Co3Pt3Al2 (Fmmm)

This crystal was built from Co3Au3Al2 (Fmm2; itself made from Pt3Al by substitution) by replacing Au by Pt.

How was it computed?
We optimised the atoms and lattice with plane-wave PBEsol, keeping the symmetry. We then ran r2SCAN on the result. For comparison we relaxed it with the machine-learned potential MACE-MPA-0.

Computing times, on virtual CPUs of a shared Intel Xeon (Granite Rapids) server
Method | k-points | One run
PBEsol | 8×8×8 | 3.2 min on 2 CPUs
r2SCAN | 8×8×8 | 3 min on 4 CPUs
MACE-MPA-0 | n/a | under 1 s on 1 CPU
One run is the wall time to compute the 8-atom cell from scratch, at fixed geometry with those k-points, plus any analysis of its bands, orbitals and charges, which differs between methods.

The density of states is a broadened average over interpolated bands, and can be 20% or more from the value at the Fermi level itself. Bulk Co3Pt3Al2 was computed with parallel spins. At its relaxed geometry under PBEsol, the lower of two antiparallel starts ends about 25 meV per magnetic atom higher, and no other order was tried.

What does the calculation predict?
Property | PBEsol | MACE-MPA-0 | r2SCAN
Formation energy (eV/atom) | −0.453 | −0.475 | n/a
Spin moment per atom (μB) | 0.60 | n/a | 0.64
Volume per atom (Å³) | 12.96 | 13.48 | n/a
Bulk modulus (GPa) | n/a | 207 | n/a
Density of states at E_F (states/eV per atom) | 1.09 | n/a | 0.48

It has no band gap in PBEsol, and the states at the Fermi level are mainly Co d.

What is known of its stability?
At 0 K, MACE-MPA-0 finds no imaginary vibration in a supercell of 64 atoms.

Where are the atoms?
data_Co3Pt3Al2
_symmetry_space_group_name_H-M 'Fmmm'
_symmetry_Int_Tables_number 69
_cell_length_a 7.167
_cell_length_b 7.478
_cell_length_c 7.738
_cell_angle_alpha 90
_cell_angle_beta 90
_cell_angle_gamma 90
loop_
_atom_site_label
_atom_site_fract_x
_atom_site_fract_y
_atom_site_fract_z
Al1 0.25 0 0.25
Co1 0.25 0.25 0
Co2 0 0 0
Pt1 0 0 0.5
Pt2 0 0.25 0.25